Relaxed structures: TiMoN2

The Ti and Mo atoms of TiMoN2 were arranged in different patterns on the sites that they share. All patterns used one cell of 16 atoms with 8 of these sites, and the atoms and the lattice relaxed.

TiMoN2 (P-3m1), spin-polarized, relaxed in PBE:
{"group": "P-3m1", "cell": {"a": 2.876, "c": 22.204}, "sites": [["Mo", "1a", 0, 0, 0], ["Mo", "1b", 0, 0, 0.5], ["Mo", "2c", 0, 0, 0.3719], ["N", "2d", "1/3", "2/3", 0.3106], ["N", "2d", "1/3", "2/3", 0.434], ["N", "2d", "1/3", "2/3", 0.8127], ["N", "2d", "1/3", "2/3", 0.936], ["Ti", "2c", 0, 0, 0.1252], ["Ti", "2c", 0, 0, 0.2465]]}

TiMoN2 (P-6m2), spin-polarized, relaxed in PBE:
{"group": "P-6m2", "cell": {"a": 2.872, "c": 22.258}, "sites": [["Mo", "2g", 0, 0, 0.2463], ["Mo", "2g", 0, 0, 0.3753], ["N", "2h", "1/3", "2/3", 0.0618], ["N", "2h", "1/3", "2/3", 0.4376], ["N", "2i", "2/3", "1/3", 0.1846], ["N", "2i", "2/3", "1/3", 0.307], ["Ti", "1a", 0, 0, 0], ["Ti", "1b", 0, 0, 0.5], ["Ti", "2g", 0, 0, 0.1209]]}

TiMoN2 (P3m1), spin-polarized, relaxed in PBE:
{"group": "P3m1", "cell": {"a": 2.875, "c": 22.227}, "sites": [["Mo", "1a", 0, 0, 0.371], ["Mo", "1a", 0, 0, 0.499], ["Mo", "1a", 0, 0, 0.6271], ["Mo", "1a", 0, 0, 0.8776], ["N", "1b", "1/3", "2/3", 0.0624], ["N", "1b", "1/3", "2/3", 0.1864], ["N", "1b", "1/3", "2/3", 0.5651], ["N", "1b", "1/3", "2/3", 0.6889], ["N", "1c", "2/3", "1/3", 0.3095], ["N", "1c", "2/3", "1/3", 0.433], ["N", "1c", "2/3", "1/3", 0.8158], ["N", "1c", "2/3", "1/3", 0.9388], ["Ti", "1a", 0, 0, 0.0034], ["Ti", "1a", 0, 0, 0.1244], ["Ti", "1a", 0, 0, 0.2455], ["Ti", "1a", 0, 0, 0.7521]]}
